Relaxed structures: Ga5PAs2Sb2

One point defect at a time was put into Ga5PAs2Sb2: P-on-As antisite; Sb-on-As antisite; Sb vacancy. The perfect cell has 30 atoms. Its lattice was held, and the atoms relaxed.

A neutral P-on-As antisite in Ga5PAs2Sb2 (I-4m2), 30-atom cell, relaxed in r2SCAN:
30
Lattice="4.1113 4.1113 0 8.2226 -4.1113 0 2.0557 2.0557 -14.5199" pbc="T T T"
Ga 2.103 2.055 -14.482
Ga 6.119 2.057 -14.482
Ga 10.278 2.056 -14.517
As 12.346 2.043 -13.132
P 4.111 2.056 -13.141
As 8.211 2.068 -13.132
Ga 4.113 4.053 -11.788
Ga 8.221 4.169 -11.788
Ga 8.223 0 -11.744
Sb 6.155 0.008 -10.168
Sb 10.29 -0.008 -10.168
Sb 6.167 4.111 -10.18
Ga 10.27 -2.06 -8.566
Ga 6.175 2.06 -8.566
Ga 10.278 2.056 -8.573
P 8.219 -2.053 -7.266
P 4.111 2.056 -7.268
P 8.226 2.053 -7.266
Ga 4.113 -0.001 -5.965
Ga 8.223 0 -5.965
Ga 12.332 0.001 -5.965
Sb 2.056 0 -4.361
Sb 6.169 -0.004 -4.361
Sb 10.277 0.004 -4.361
Ga 6.167 -2.056 -2.754
Ga 6.161 2.05 -2.762
Ga 2.061 2.062 -2.762
As 8.232 -2.064 -1.369
As 4.111 2.056 -1.359
As 8.214 2.064 -1.369

A neutral P-on-As antisite in Ga5PAs2Sb2 (I-4m2), 30-atom cell, relaxed in PBEsol:
30
Lattice="4.1027 4.1027 0 8.2055 -4.1027 0 2.0514 2.0514 -14.467" pbc="T T T"
Ga 10.257 2.051 -14.464
Ga 2.101 2.05 -14.427
Ga 6.105 2.052 -14.427
As 12.321 2.038 -13.082
P 4.103 2.051 -13.092
As 8.193 2.065 -13.082
Ga 8.205 0 -11.698
Ga 4.105 4.042 -11.745
Ga 8.204 4.163 -11.745
Sb 6.14 0.009 -10.128
Sb 10.271 -0.009 -10.128
Sb 6.154 4.103 -10.141
Ga 10.248 -2.056 -8.53
Ga 6.163 2.056 -8.53
Ga 10.257 2.051 -8.538
P 8.201 -2.049 -7.239
P 8.21 2.049 -7.239
P 4.103 2.051 -7.242
Ga 4.105 -0.002 -5.948
Ga 8.205 0 -5.948
Ga 12.306 0.002 -5.948
Sb 2.051 0 -4.348
Sb 6.156 -0.005 -4.348
Sb 10.255 0.005 -4.348
Ga 6.148 2.045 -2.754
Ga 2.057 2.058 -2.754
Ga 6.154 -2.051 -2.744
As 8.215 -2.06 -1.364
As 4.103 2.051 -1.354
As 8.196 2.06 -1.364

A neutral Sb-on-As antisite in Ga5PAs2Sb2 (I-4m2), 30-atom cell, relaxed in r2SCAN:
30
Lattice="4.1113 4.1113 0 8.2226 -4.1113 0 2.0557 2.0557 -14.5199" pbc="T T T"
As 8.245 2.031 -13.141
Sb 4.111 2.056 -13.112
As 12.312 2.08 -13.141
Ga 8.223 0 -11.755
Ga 12.332 0.118 -11.663
Ga 8.224 3.993 -11.663
Sb 6.19 -0.019 -10.122
Sb 10.255 0.019 -10.122
Sb 6.167 4.111 -10.096
Ga 6.15 2.045 -8.533
Ga 2.073 2.066 -8.533
Ga 10.278 2.056 -8.517
P 8.231 -2.061 -7.249
P 4.111 2.056 -7.243
P 8.214 2.061 -7.249
Ga 4.106 0.003 -5.966
Ga 8.223 0 -5.967
Ga 4.116 4.108 -5.966
Sb 2.056 0 -4.382
Sb 6.164 0.008 -4.383
Sb 10.282 -0.008 -4.383
Ga 6.167 -2.056 -2.815
Ga 2.043 2.044 -2.795
Ga 6.179 2.067 -2.795
As 8.203 -2.042 -1.419
As 8.243 2.042 -1.419
As 4.111 2.056 -1.44
Ga 4.201 0 -0.074
Ga 12.244 0 -0.074
Ga 8.223 0 -0.006

A neutral Sb-on-As antisite in Ga5PAs2Sb2 (I-4m2), 30-atom cell, relaxed in PBEsol:
30
Lattice="4.1027 4.1027 0 8.2055 -4.1027 0 2.0514 2.0514 -14.467" pbc="T T T"
As 8.227 2.028 -13.093
Sb 4.103 2.051 -13.061
As 12.287 2.075 -13.093
Ga 8.205 0 -11.712
Ga 12.306 0.119 -11.617
Ga 8.207 3.983 -11.617
Sb 6.179 -0.019 -10.082
Sb 10.232 0.019 -10.082
Sb 6.154 4.103 -10.055
Ga 6.137 2.04 -8.497
Ga 2.068 2.063 -8.497
Ga 10.257 2.051 -8.48
P 8.214 -2.057 -7.223
P 4.103 2.051 -7.217
P 8.197 2.057 -7.223
Ga 8.205 0 -5.95
Ga 4.097 0.003 -5.949
Ga 4.108 4.099 -5.949
Sb 2.051 0 -4.369
Sb 6.15 0.009 -4.371
Sb 10.261 -0.009 -4.371
Ga 6.154 -2.051 -2.808
Ga 10.244 -2.063 -2.786
Ga 6.167 2.063 -2.786
As 8.185 -2.037 -1.415
As 8.226 2.037 -1.415
As 4.103 2.051 -1.436
Ga 4.191 0 -0.074
Ga 12.22 0 -0.074
Ga 8.205 0 -0.006

A neutral Sb vacancy in Ga5PAs2Sb2 (I-4m2), 30-atom cell, relaxed in r2SCAN:
29
Lattice="4.1113 4.1113 0 8.2226 -4.1113 0 2.0557 2.0557 -14.5199" pbc="T T T"
Ga 10.29 -1.975 -14.497
Ga 6.155 1.975 -14.497
Ga 10.278 2.056 -14.452
As 12.374 2.045 -13.086
As 4.111 2.056 -13.093
As 8.182 2.066 -13.086
Ga 8.223 0 -11.723
Ga 4.741 4.094 -11.722
Ga 7.592 4.129 -11.722
Sb 10.521 -0.064 -10.249
Sb 5.924 0.064 -10.249
Ga 2.081 2.016 -8.562
Ga 6.142 2.095 -8.562
Ga 10.278 2.056 -8.625
P 8.218 -2.062 -7.31
P 8.228 2.062 -7.31
P 4.111 2.056 -7.248
Ga 4.118 -0.022 -5.971
Ga 8.223 0 -5.999
Ga 12.327 0.022 -5.971
Sb 2.056 0 -4.359
Sb 6.169 -0.003 -4.379
Sb 10.276 0.003 -4.379
Ga 6.167 -2.056 -2.775
Ga 6.142 2.042 -2.751
Ga 2.081 2.069 -2.751
As 8.222 -2.02 -1.392
As 8.223 2.02 -1.392
As 4.111 2.056 -1.318

A neutral Sb vacancy in Ga5PAs2Sb2 (I-4m2), 30-atom cell, relaxed in PBEsol:
29
Lattice="4.1027 4.1027 0 8.2055 -4.1027 0 2.0514 2.0514 -14.467" pbc="T T T"
Ga 10.271 -1.97 -14.428
Ga 6.14 1.97 -14.428
Ga 10.257 2.051 -14.388
As 12.35 2.028 -13.02
As 4.103 2.051 -13.012
As 8.164 2.075 -13.02
Ga 8.205 0 -11.68
Ga 4.741 4.083 -11.633
Ga 7.567 4.122 -11.633
Sb 10.501 -0.067 -10.215
Sb 5.91 0.067 -10.215
Ga 2.075 1.968 -8.568
Ga 6.13 2.135 -8.568
Ga 10.257 2.051 -8.594
P 8.204 -2.063 -7.298
P 8.207 2.063 -7.298
P 4.103 2.051 -7.246
Ga 4.115 -0.018 -5.968
Ga 8.205 0 -5.999
Ga 12.296 0.018 -5.968
Sb 2.051 0 -4.355
Sb 6.159 -0.002 -4.372
Sb 10.252 0.002 -4.372
Ga 6.154 -2.051 -2.767
Ga 6.128 2.039 -2.742
Ga 2.078 2.064 -2.742
As 8.204 -2.016 -1.383
As 8.207 2.017 -1.383
As 4.103 2.051 -1.302
